Relaxed structures: InAl2AsSb2

In InAl2AsSb2, every Sb atom was replaced by P or Bi. Each began in the structure of InAl2AsSb2, and the atoms and the lattice relaxed within its symmetry.

InAl2AsP2 (Cm), relaxed in PBE (VASP):
{"group": "Cm", "cell": {"a": 13.385, "b": 4.048, "c": 5.728, "beta": 115.15}, "sites": [["Al", "2a", 0.3315, 0, 0.3253], ["Al", "2a", 0.4981, 0.5, 0.0096], ["As", "2a", 0.491, 0, 0.7542], ["In", "2a", 0.1708, 0.5, 0.6658], ["P", "2a", 0.1672, 0, 0.3889], ["P", "2a", 0.3413, 0.5, 0.1061]]}

InAl2AsBi2 (Cm), relaxed in r2SCAN (VASP):
{"group": "Cm", "cell": {"a": 14.66, "b": 4.405, "c": 6.259, "beta": 114.88}, "sites": [["Al", "2a", 0.3477, 0, 0.3312], ["Al", "2a", 0.4972, 0.5, 0.0268], ["As", "2a", 0.4924, 0, 0.2274], ["Bi", "2a", 0.1659, 0, 0.9421], ["Bi", "2a", 0.3423, 0.5, 0.5841], ["In", "2a", 0.1545, 0.5, 0.6385]]}

InAl2AsBi2 (Cm), relaxed in PBE (VASP):
{"group": "Cm", "cell": {"a": 14.828, "b": 4.459, "c": 6.331, "beta": 114.89}, "sites": [["Al", "2a", 0.3482, 0, 0.3318], ["Al", "2a", 0.4971, 0.5, 0.0262], ["As", "2a", 0.4923, 0, 0.2267], ["Bi", "2a", 0.1661, 0, 0.943], ["Bi", "2a", 0.3422, 0.5, 0.5836], ["In", "2a", 0.1541, 0.5, 0.6387]]}

InAl2AsBi2 (Cm), held on the lattice of InAl2AsSb2, relaxed in r2SCAN (VASP):
{"group": "Cm", "cell": {"a": 14.377, "b": 4.33, "c": 6.132, "beta": 114.94}, "sites": [["Al", "2a", 0.3477, 0, 0.3318], ["Al", "2a", 0.4973, 0.5, 0.0279], ["As", "2a", 0.4921, 0, 0.2251], ["Bi", "2a", 0.1659, 0, 0.943], ["Bi", "2a", 0.3426, 0.5, 0.5847], ["In", "2a", 0.1543, 0.5, 0.6376]]}

InAl2AsBi2 (Cm), held on the lattice of InAl2AsSb2, relaxed in PBE (VASP):
{"group": "Cm", "cell": {"a": 14.511, "b": 4.374, "c": 6.19, "beta": 114.94}, "sites": [["Al", "2a", 0.3483, 0, 0.3324], ["Al", "2a", 0.4972, 0.5, 0.0275], ["As", "2a", 0.492, 0, 0.2241], ["Bi", "2a", 0.1662, 0, 0.944], ["Bi", "2a", 0.3424, 0.5, 0.5843], ["In", "2a", 0.1539, 0.5, 0.6376]]}
